Relaxed structures: ZnSnF6

In ZnSnF6, every F atom was replaced by Cl or Br. Each began in the structure of ZnSnF6, and the atoms and the lattice relaxed within its symmetry.

ZnSnF6 (R-3), relaxed in LDA (GPAW):
{"group": "R-3", "cell": {"a": 4.928, "c": 13.795}, "sites": [["F", "18f", 0.0018, 0.3516, 0.2492], ["Sn", "3b", 0, 0, 0.5], ["Zn", "3a", 0, 0, 0]]}

ZnSnCl6 (R-3), relaxed in r2SCAN (our DFT code):
{"group": "R-3", "cell": {"a": 6.182, "c": 16.825}, "sites": [["Cl", "18f", 0.0019, 0.344, 0.2503], ["Sn", "3b", 0, 0, 0.5], ["Zn", "3a", 0, 0, 0]]}

ZnSnCl6 (R-3), relaxed in LDA (CP2K):
{"group": "R-3", "cell": {"a": 5.986, "c": 16.465}, "sites": [["Cl", "18f", 0.0013, 0.328, 0.7488], ["Sn", "3b", 0, 0, 0.5], ["Zn", "3a", 0, 0, 0]]}

ZnSnBr6 (R-3), relaxed in r2SCAN (our DFT code):
{"group": "R-3", "cell": {"a": 6.602, "c": 17.912}, "sites": [["Br", "18f", 0.0001, 0.3409, 0.2509], ["Sn", "3b", 0, 0, 0.5], ["Zn", "3a", 0, 0, 0]]}

ZnSnBr6 (R-3), relaxed in LDA (GPAW):
{"group": "R-3", "cell": {"a": 6.391, "c": 17.526}, "sites": [["Br", "18f", 0.0026, 0.6633, 0.4149], ["Sn", "3b", 0, 0, 0.5], ["Zn", "3a", 0, 0, 0]]}
